Relaxed structures: Ni2GeSi

Biaxial strain was applied to Ni2GeSi in the (001) plane. Positive strain is tensile. The atoms and the rest of the lattice relaxed, so that the only stress is the imposed one.

Ni2GeSi (P21), -0.8% biaxial strain in the (001) plane, relaxed in PBEsol (VASP):
{"group": "P2_1", "cell": {"a": 4.55, "b": 4.489, "c": 4.657, "beta": 91.35}, "sites": [["Ge", "2a", 0.1514, 0.1536, 0.5942], ["Ni", "2a", 0.1504, 0.3562, 0.0907], ["Ni", "2a", 0.3697, 0.647, 0.61], ["Si", "2a", 0.3483, 0.8432, 0.086]]}

Ni2GeSi (P21), -1.6% biaxial strain in the (001) plane, relaxed in PBEsol (VASP):
{"group": "P2_1", "cell": {"a": 4.513, "b": 4.453, "c": 4.722, "beta": 91.38}, "sites": [["Ge", "2a", 0.1494, 0.1552, 0.5948], ["Ni", "2a", 0.1478, 0.3533, 0.0895], ["Ni", "2a", 0.373, 0.6494, 0.612], ["Si", "2a", 0.35, 0.8422, 0.085]]}

Ni2GeSi (P21), -2.4% biaxial strain in the (001) plane, other dimensions held, relaxed in PBEsol (VASP):
{"group": "P2_1", "cell": {"a": 4.476, "b": 4.417, "c": 4.598, "beta": 91.29}, "sites": [["Ge", "2a", 0.1504, 0.155, 0.5955], ["Ni", "2a", 0.1493, 0.3525, 0.0918], ["Ni", "2a", 0.3681, 0.6505, 0.6078], ["Si", "2a", 0.3498, 0.842, 0.0882]]}
